In2CuAu (Amm2)

This crystal was modelled from In2CuSn (Pm; itself made from In by substitution) by replacing Sn by Au.

We optimised the atoms and lattice with plane-wave PBEsol in our DFT code, keeping the symmetry. For comparison we relaxed it with the hybrid HSE06 (our DFT code), the machine-learned potential PET-MAD-S 1.6 and r2SCAN (our DFT code).

Computing times, on virtual CPUs of a shared AMD EPYC server
Method | k-points | One run
PBEsol (our DFT code) | 11×11×4 | 51 s on 1 CPU
MS-B86bl (VASP) | 11×11×4 | not given
r2SCAN (our DFT code) | 11×11×4 | 50 s on 1 CPU
HISS (our DFT code) | 9×9×3 | 1.8 min on 2 CPUs
HSE06 (our DFT code) | 9×9×3 | 1.7 min on 2 CPUs
PET-MAD-S 1.6 | n/a | under 1 s on 1 CPU
One run is the wall time to compute the 4-atom cell from scratch, at fixed geometry with those k-points, plus any analysis of its bands, orbitals and charges, which differs between methods.

The cell's proportions changed by 27% as it relaxed. A machine-learned potential finds that this structure, once disturbed, distorts and gains at least 23 meV per atom. The Fermi velocity is from interpolated bands, which at times puts it 10 to 20% too low. HSE06 tends to make a metal's bands too wide and its moments too large, so a GGA is often nearer to measurement. The density of states is a broadened average over interpolated bands, and can be 20% or more from the value at the Fermi level itself.

The crystal is orthorhombic (Amm2). Its primitive cell in extended XYZ format, in Å:
4
Lattice="3.1338 0 -0.252 0 3.2832 0 -0.9688 0 7.5632" pbc="T T T"
Cu 1.143 1.642 1.954
In 2.582 0 0.241
In 1.401 1.642 5.167
Au -0.312 0 3.479

At 0 K, PBEsol finds almost no stiffness against one strain, though HSE06 finds no imaginary vibration at the zone centre.

Property | PBEsol | HSE06 | PET-MAD-S 1.6 | r2SCAN
Formation energy (eV/atom) | −0.028 | −0.062 | −0.057 | −0.047
Volume per atom (Å³) | 19.25 | 19.85 | 19.43 | 19.70
Density of states at E_F (states/eV per atom) | 0.34 | 0.32 | n/a | 0.32
Highest phonon at Γ (cm⁻¹) | 150 | 145 | 148 | 141
Mean Fermi velocity (10⁵ m/s) | 10.1 | 10.5 | n/a | 10.7

It has no band gap in PBEsol. It has none in HISS or HSE06 either.